Relaxed structures: V5Se4

In V5Se4, a fraction x of the Se atoms was replaced by S. Every composition used one cell of 9 atoms with 4 of these sites, and the atoms and the lattice relaxed.

V5Se3S (Cm), relaxed in PBEsol:
{"group": "Cm", "cell": {"a": 12.801, "b": 3.226, "c": 9.005, "beta": 134.0}, "sites": [["S", "2a", 0.2349, 0.5, 0.7986], ["Se", "2a", 0.0582, 0, 0.3447], ["Se", "2a", 0.2739, 0, 0.2122], ["Se", "2a", 0.4391, 0.5, 0.6561], ["V", "2a", 0.1225, 0.5, 0.9178], ["V", "2a", 0.1914, 0.5, 0.3155], ["V", "2a", 0.3033, 0, 0.688], ["V", "2a", 0.3777, 0, 0.0688], ["V", "2a", 0.499, 0.5, 0.9983]]}

V5Se2S2 (C2/m), relaxed in PBEsol:
{"group": "C2/m", "cell": {"a": 12.594, "b": 3.187, "c": 8.801, "beta": 132.97}, "sites": [["S", "4i", 0.2388, 0.5, 0.8028], ["Se", "4i", 0.0578, 0, 0.3495], ["V", "2a", 0, 0, 0], ["V", "4i", 0.1242, 0.5, 0.923], ["V", "4i", 0.194, 0.5, 0.313]]}

V5SeS3 (Cm), relaxed in PBEsol:
{"group": "Cm", "cell": {"a": 12.571, "b": 3.151, "c": 8.827, "beta": 133.95}, "sites": [["S", "2a", 0.2324, 0.5, 0.7941], ["S", "2a", 0.2653, 0, 0.2007], ["S", "2a", 0.4387, 0.5, 0.6618], ["Se", "2a", 0.0587, 0, 0.3459], ["V", "2a", 0.0008, 0, 0.9999], ["V", "2a", 0.1189, 0.5, 0.9152], ["V", "2a", 0.2034, 0.5, 0.3232], ["V", "2a", 0.3087, 0, 0.6876], ["V", "2a", 0.3732, 0, 0.0716]]}
